Ge3Sn3P6N2 (P-6)

Ge3Sn3P6N2 was built from Ge3Si3N8 (P-6; itself made from Si3N4 by substitution) by replacing Si by Sn, then replacing 75% of the N by P in an ordered pattern.

How was it computed?
Structure relaxed by PBE in the program VASP. Relaxed separately: the machine-learned potential PET-MAD-S 1.6.

Computing times, on virtual CPUs of a shared server
Method | k-points | One run
PBE (VASP) | 4×4×9 | 2.9 min on 4 CPUs
PET-MAD-S 1.6 | n/a | under 1 s on 1 CPU
One run is the wall time to compute the 14-atom cell from scratch, at fixed geometry with those k-points, plus any analysis of its bands, orbitals and charges, which differs between methods.

An atom moved by 1.5 Å as the cell relaxed, so its bonds may not be those that it was built with. The formation energy's elemental references include orthorhombic P.

Where are the atoms?
The crystal is hexagonal (P-6). Its primitive cell in POSCAR format:
Ge3Sn3P6N2
1.0
4.9728 -8.6132 0
4.9728 8.6132 0
0 0 3.8302
N P Sn Ge
2 6 3 3
Direct
0.6667 0.3333 0.5
0.3333 0.6667 0
0.2914 0.9589 0.5
0.3223 0.2912 0
0.9689 0.6777 0
0.0411 0.3325 0.5
0.7088 0.0311 0
0.6675 0.7086 0.5
0.5107 0.4143 0.5
0.5857 0.0963 0.5
0.9037 0.4893 0.5
0.2057 0.4477 0
0.2421 0.7943 0
0.5523 0.7579 0

What does the calculation predict?
Property | PBE | PET-MAD-S 1.6
Band gap (eV) | 0.52 | n/a
Formation energy (eV/atom) | 0.100 | 0.058
Volume per atom (Å³) | 23.44 | 23.08
Bulk modulus (GPa) | n/a | 46
Harmonic-mean electron mass (m_e) | 0.161 | n/a
Harmonic-mean hole mass (m_e) | 0.25 | n/a

In PBE the gap is direct; the valence edge is mainly P p and N p.

What is known of its stability?
At 0 K, PET-MAD-S 1.6 finds no imaginary vibration in a supercell of 56 atoms. In PBE it is unstable against its elements.